Relaxed structures: In2SnSiO7

Films of In2SnSiO7 with (010) faces were cut to different thicknesses. Each has the bulk's composition, and bare surfaces. Indices refer to the conventional cell of the ordered crystal (Cm). The in-plane lattice was held at the bulk's, and all atoms relaxed.

The (010) surface of In2SnSiO7 (Cm), 4.4 Å film, relaxed in PBEsol (VASP):
11
Lattice="5.124 0 0 -1.225 6.448 0 0 0 16.5046" pbc="T T F"
O 3.808 1.416 6.452
In -1.205 6.359 6.736
O 0.201 4.897 6.87
O 1.049 0.931 8.252
Sn 2.913 1.631 8.252
O 2.053 3.412 8.252
Si 1.109 4.722 8.252
O 2.364 5.874 8.252
O 0.201 4.897 9.635
In -1.205 6.359 9.769
O 3.808 1.416 10.052

The (010) surface of In2SnSiO7 (Cm), 8.9 Å film, relaxed in PBEsol (VASP):
22
Lattice="5.124 0 0 -1.225 6.448 0 0 0 20.9423" pbc="T T F"
O 3.788 1.274 6.344
O 0.284 4.98 6.769
In 3.872 6.263 6.841
O 2.152 3.431 7.856
Sn 2.82 1.584 8.056
Si 1.181 4.692 8.128
O 0.986 0.884 8.372
O 2.33 5.915 8.366
O 0.205 4.672 9.463
O 3.776 1.713 9.801
In 0.05 0.056 10.072
In -0.563 3.28 10.87
O 3.163 4.937 11.142
O 0.818 1.448 11.479
O 2.943 2.691 12.576
O 0.373 4.108 12.57
Si 1.793 1.468 12.814
Sn 2.208 4.808 12.886
O 2.765 0.207 13.087
In 4.485 3.039 14.101
O 0.897 1.756 14.173
O 3.176 4.498 14.599

The (010) surface of In2SnSiO7 (Cm), 13.3 Å film, relaxed in PBEsol (VASP):
33
Lattice="5.124 0 0 -1.225 6.448 0 0 0 25.38" pbc="T T F"
O 3.783 1.244 6.321
O 0.256 4.919 6.812
In 3.864 6.228 6.819
O 2.175 3.422 7.851
Sn 2.824 1.569 8.04
Si 1.189 4.667 8.155
O 0.983 0.868 8.329
O 2.329 5.908 8.349
O 0.271 4.651 9.53
O 3.753 1.695 9.801
In 0.056 0.06 10.031
In -0.573 3.239 10.915
O 3.174 4.89 11.022
O 0.854 1.551 11.349
O 2.798 0.229 12.69
Si 1.824 1.503 12.69
O 2.898 2.79 12.69
O 0.305 4.031 12.69
Sn 2.125 4.792 12.69
O 0.854 1.551 14.031
O 3.174 4.89 14.358
In -0.573 3.239 14.465
In 0.056 0.06 15.349
O 3.753 1.695 15.579
O 0.271 4.651 15.85
O 2.329 5.908 17.031
O 0.983 0.868 17.051
Si 1.189 4.667 17.225
Sn 2.824 1.569 17.34
O 2.175 3.422 17.529
O 0.256 4.919 18.568
In 3.864 6.228 18.561
O 3.783 1.244 19.059
